Computed properties of Y5Ru2O12 (C2/m)

The starting structure is a calculated one from the Open Quantum Materials Database.

Our DFT code relaxed the cell in PBEsol, with our DFT code's soft PAW datasets, plane waves to 420 eV, Gaussian smearing of 0.1 eV. That geometry also served for r2SCAN (VASP). A copy was also relaxed with the machine-learned potential SevenNet-l3i5.

Computing times, on virtual CPUs of a shared AMD EPYC server
Method | k-points | One run
PBEsol (our DFT code) | 7×7×5 | 46 s on 12 CPUs
r2SCAN (VASP) | 7×7×5 | not given
HLE17 (VASP) | 7×7×5 | not given
HISS (our DFT code) | 4×4×3 | 3.1 min on 6 CPUs
HSE06 (our DFT code) | 7×7×5 | 9.9 min on 16 CPUs
SevenNet-l3i5 | n/a | under 1 s on 1 CPU
PBEsol+DMFT (w2dynamics) | 6×6×6 | not given
One run is the wall time to compute the 19-atom cell from scratch, at fixed geometry with those k-points, plus any analysis of its bands, orbitals and charges, which differs between methods. DMFT's k-points and times are for primitive cells, which can have fewer atoms, and one run covers its bands and all the iterations of its loop.

The spins were started parallel, and another order may lie lower.

The crystal is monoclinic (C2/m). Its primitive cell in extended XYZ format, in Å:
19
Lattice="6.1196 -2.8696 0.0007 6.1196 2.8696 0.0007 -2.1998 0 6.9573" pbc="T T T"
O -0.672 0 2.127
O 10.711 0 4.832
O 5.414 0 2.205
O 4.626 0 4.754
O 7.835 -1.429 0.519
O 2.205 1.429 6.44
O 2.205 -1.429 6.44
O 7.835 1.429 0.519
O 6.85 -1.388 4.057
O 3.19 1.388 2.902
O 3.19 -1.388 2.902
O 6.85 1.388 4.057
Y 0 0 0
Y 3.399 0 0.976
Y 6.64 0 5.983
Y 2.325 0 4.674
Y 7.715 0 2.285
Ru 5.02 -1.518 3.479
Ru 5.02 1.518 3.479

At 0 K, SevenNet-l3i5 finds no imaginary vibration in a supercell of 76 atoms.

Property | Method and value
Band gap (eV) | PBEsol gives 0.00, r2SCAN gives 0.71
Formation energy (eV/atom) | PBEsol gives −2.800, SevenNet-l3i5 gives −2.685
Spin moment per atom (μB) | PBEsol gives 0.26, r2SCAN gives 0.26
Volume per atom (Å³) | PBEsol gives 12.86, SevenNet-l3i5 gives 13.37
Bulk modulus (GPa) | SevenNet-l3i5 gives 159
Harmonic-mean electron mass (m_e) | r2SCAN gives 1.296

It has no band gap in PBEsol. Dynamical mean-field theory (PBEsol+DMFT in w2dynamics; U = 4.8 eV and J = 0.62 eV on Ru d; a static U of 8 eV on O p) describes the paramagnet at 600 K. Such results depend on U and J, and some true Mott insulators stay metals. The paramagnet is a bad metal, in which d electrons of Ru scatter too strongly to form quasiparticles, so it has no mass enhancement. It has unscreened d moments of up to 1.9 μB.